Relaxed structures: Mo3ReS5Se3

A uniaxial stress strained Mo3ReS5Se3 along [010]. Positive strain is tensile. Indices refer to the conventional cell of the ordered crystal (Pm). The atoms and the rest of the lattice relaxed, so that the only stress is the imposed one.

Mo3ReS5Se3 (Pm), -1% uniaxial strain along [010], relaxed in PBE+D3(BJ) (VASP):
{"group": "Pm", "cell": {"a": 5.532, "b": 3.158, "c": 12.361, "beta": 90.11}, "sites": [["Mo", "1a", 0.8351, 0, 0.2406], ["Mo", "1b", 0.3338, 0.5, 0.2402], ["Mo", "1b", 0.6819, 0.5, 0.7574], ["Re", "1a", 0.1496, 0, 0.7573], ["S", "1a", 0.1662, 0, 0.1154], ["S", "1a", 0.8334, 0, 0.8862], ["S", "1b", 0.333, 0.5, 0.6356], ["S", "1b", 0.3337, 0.5, 0.8789], ["S", "1b", 0.6666, 0.5, 0.1158], ["Se", "1a", 0.1688, 0, 0.3806], ["Se", "1a", 0.8315, 0, 0.6122], ["Se", "1b", 0.6665, 0.5, 0.3799]]}

Mo3ReS5Se3 (Pm), +1% uniaxial strain along [010], relaxed in PBE+D3(BJ) (VASP):
{"group": "Pm", "cell": {"a": 5.51, "b": 3.222, "c": 12.294, "beta": 90.15}, "sites": [["Mo", "1a", 0.8358, 0, 0.2409], ["Mo", "1b", 0.3344, 0.5, 0.2404], ["Mo", "1b", 0.6788, 0.5, 0.7571], ["Re", "1a", 0.1519, 0, 0.7571], ["S", "1a", 0.1684, 0, 0.1157], ["S", "1a", 0.8315, 0, 0.8847], ["S", "1b", 0.3297, 0.5, 0.6357], ["S", "1b", 0.3307, 0.5, 0.8786], ["S", "1b", 0.6688, 0.5, 0.116], ["Se", "1a", 0.1711, 0, 0.3808], ["Se", "1a", 0.8298, 0, 0.6129], ["Se", "1b", 0.669, 0.5, 0.3802]]}

Mo3ReS5Se3 (Pm), +2% uniaxial strain along [010], relaxed in PBE+D3(BJ) (VASP):
{"group": "Pm", "cell": {"a": 5.5, "b": 3.254, "c": 12.26, "beta": 90.15}, "sites": [["Mo", "1a", 0.8361, 0, 0.241], ["Mo", "1b", 0.3347, 0.5, 0.2405], ["Mo", "1b", 0.6765, 0.5, 0.757], ["Re", "1a", 0.1542, 0, 0.757], ["S", "1a", 0.1695, 0, 0.1158], ["S", "1a", 0.8308, 0, 0.8836], ["S", "1b", 0.3279, 0.5, 0.6358], ["S", "1b", 0.3289, 0.5, 0.8785], ["S", "1b", 0.6699, 0.5, 0.1162], ["Se", "1a", 0.1722, 0, 0.3808], ["Se", "1a", 0.8291, 0, 0.6135], ["Se", "1b", 0.6702, 0.5, 0.3803]]}

Mo3ReS5Se3 (Pm), +2% uniaxial strain along [010], other dimensions held, relaxed in PBE+D3(BJ) (VASP):
{"group": "Pm", "cell": {"a": 5.52, "b": 3.254, "c": 12.328, "beta": 90.14}, "sites": [["Mo", "1a", 0.836, 0, 0.241], ["Mo", "1b", 0.3347, 0.5, 0.2405], ["Mo", "1b", 0.6768, 0.5, 0.757], ["Re", "1a", 0.154, 0, 0.757], ["S", "1a", 0.1691, 0, 0.1166], ["S", "1a", 0.8311, 0, 0.8828], ["S", "1b", 0.3283, 0.5, 0.6366], ["S", "1b", 0.3292, 0.5, 0.8776], ["S", "1b", 0.6696, 0.5, 0.117], ["Se", "1a", 0.1717, 0, 0.38], ["Se", "1a", 0.8296, 0, 0.6144], ["Se", "1b", 0.6698, 0.5, 0.3795]]}
